Relaxed structures: ZrRu

In ZrRu, a fraction x of the Zr atoms was replaced by Sc. Every composition used one cell of 8 atoms with 4 of these sites, and the atoms and the lattice relaxed.

ZrRu (Pm-3m), relaxed in LDA (VASP):
{"group": "Pm-3m", "cell": {"a": 3.211}, "sites": [["Ru", "1a", 0, 0, 0], ["Zr", "1b", 0.5, 0.5, 0.5]]}

ZrScRu2 (P4/mmm), relaxed in PBEsol (Quantum ESPRESSO):
{"group": "P4/mmm", "cell": {"a": 4.518, "c": 3.201}, "sites": [["Ru", "2f", 0, 0.5, 0], ["Sc", "1d", 0.5, 0.5, 0.5], ["Zr", "1b", 0, 0, 0.5]]}

ZrScRu2 (P4/mmm), relaxed in LDA (VASP):
{"group": "P4/mmm", "cell": {"a": 4.488, "c": 3.18}, "sites": [["Ru", "2f", 0, 0.5, 0], ["Sc", "1d", 0.5, 0.5, 0.5], ["Zr", "1b", 0, 0, 0.5]]}
